Monoclinic Ag3Sb11 from first principles

This crystal was modelled from Ag3P11 (Cm) by replacing P by Sb.

HSE06: hybrid DFT (our DFT code), gave the structure
r2SCAN: meta-GGA DFT (our DFT code), relaxed for itself
PET-OMat-S: machine-learned potential, relaxed for itself

Computing times, on virtual CPUs of a shared Intel Xeon server
Method | k-points | One run
HSE06 (our DFT code) | 4×4×4 | 3.2 min on 8 CPUs
HSE06 (VASP) | 2×2×2 | not given
r2SCAN (our DFT code) | 4×4×4 | 4.7 min on 4 CPUs
r2SCAN+rVV10 (our DFT code) | 4×4×4 | 2.1 min on 2 CPUs
TM (VASP) | 4×4×4 | not given
HSEsol (our DFT code) | 2×2×2 | 2.6 min on 2 CPUs
PET-OMat-S | n/a | 1.1 s on 1 CPU
One run is the wall time to compute the 14-atom cell from scratch, at fixed geometry with those k-points, plus any analysis of its bands, orbitals and charges, which differs between methods. Semilocal runs correct the energies, forces and stresses of HSE06 (VASP) and HSEsol (our DFT code) for a coarse k-mesh, and a single run's time leaves them out.

Spin-orbit coupling is left out of the properties listed below, though the crystal holds Sb.

The crystal is monoclinic (Cm). Its primitive cell in fractional coordinates:
a, b, c = 9.108, 9.108, 7.752 Å; α, β, γ = 116.69°, 116.69°, 59.78°
Sb 0.9124 0.9124 0.2173
Sb 0.5228 0.5228 0.9898
Sb 0.1942 0.1942 0.9946
Sb 0.7103 0.2354 0.4452
Sb 0.2354 0.7103 0.4452
Sb 0.6694 0.1774 0.7461
Sb 0.1774 0.6694 0.7461
Sb 0.3835 0.0697 0.471
Sb 0.0697 0.3835 0.471
Sb 0.4173 0.9293 0.7512
Sb 0.9293 0.4173 0.7512
Ag 0.0122 0.0122 0.0025
Ag 0.7046 0.7046 0.9951
Ag 0.4057 0.4057 0.1732

Band gap (eV): HSE06 gives 0.92, r2SCAN gives 0.68
Formation energy (eV/atom): HSE06 gives 0.056, r2SCAN gives 0.091, PET-OMat-S gives 0.108
Volume per atom (Å³): HSE06 gives 33.95, r2SCAN gives 33.74, PET-OMat-S gives 34.38
Bulk modulus (GPa): PET-OMat-S gives 24
Harmonic-mean electron mass (m_e): r2SCAN gives 0.297

In HSE06 the gap is indirect; the conduction edge is mainly Sb p and Sb s. PBEsol in our DFT code disagrees on the band gap, giving 0.35 eV.

At 0 K, PBEsol in our DFT code finds no imaginary vibration at the zone centre. In HSE06 it is unstable against its elements.